Relaxed structures: V2Si3C5

In V2Si3C5, one Si atom in 12 (site 2 of 3) was replaced by Ga or Sb. All runs used one cell of 40 atoms, in which the atoms and the lattice relaxed.

Ga substituting for Si (site 2 of 3) in V2Si3C5 (P3m1), 1 in 12, relaxed in PBE:
{"group": "P3m1", "cell": {"a": 6.274, "c": 12.937}, "sites": [["C", "1a", 0, 0, 0.2536], ["C", "1a", 0, 0, 0.8509], ["C", "1b", "1/3", "2/3", 0.0409], ["C", "1b", "1/3", "2/3", 0.4481], ["C", "1c", "2/3", "1/3", 0.6422], ["C", "3d", 0.0006, 0.5003, 0.847], ["C", "3d", 0.1667, 0.3333, 0.642], ["C", "3d", 0.3315, 0.1657, 0.0602], ["C", "3d", 0.3331, 0.1665, 0.4494], ["C", "3d", 0.5065, 0.0129, 0.254], ["Ga", "1b", "1/3", "2/3", 0.2033], ["Si", "1a", 0, 0, 0.402], ["Si", "1b", "1/3", "2/3", 0.5963], ["Si", "3d", 0.3339, 0.167, 0.597], ["Si", "3d", 0.3364, 0.1682, 0.2082], ["Si", "3d", 0.5005, 0.001, 0.4005], ["V", "1a", 0, 0, 0.0022], ["V", "1c", "2/3", "1/3", 0.7984], ["V", "3d", 0.166, 0.332, 0.7969], ["V", "3d", 0.5032, 0.0065, 0.9989]]}

Sb substituting for Si (site 2 of 3) in V2Si3C5 (P3m1), 1 in 12, spin-polarized, relaxed in PBE:
{"group": "P3m1", "cell": {"a": 6.272, "c": 13.107}, "sites": [["C", "1a", 0, 0, 0.2558], ["C", "1a", 0, 0, 0.8532], ["C", "1b", "1/3", "2/3", 0.0366], ["C", "1b", "1/3", "2/3", 0.4483], ["C", "1c", "2/3", "1/3", 0.6412], ["C", "3d", 0.0028, 0.5014, 0.845], ["C", "3d", 0.1666, 0.3333, 0.6406], ["C", "3d", 0.332, 0.166, 0.0624], ["C", "3d", 0.3327, 0.1664, 0.4505], ["C", "3d", 0.5103, 0.0207, 0.2585], ["Sb", "1b", "1/3", "2/3", 0.1957], ["Si", "1a", 0, 0, 0.4038], ["Si", "1b", "1/3", "2/3", 0.5982], ["Si", "3d", 0.3325, 0.1663, 0.2057], ["Si", "3d", 0.3337, 0.1668, 0.5987], ["Si", "3d", 0.5012, 0.0025, 0.4056], ["V", "1a", 0, 0, 0.0024], ["V", "1c", "2/3", "1/3", 0.798], ["V", "3d", 0.1645, 0.3291, 0.7956], ["V", "3d", 0.5089, 0.0178, 0.9931]]}
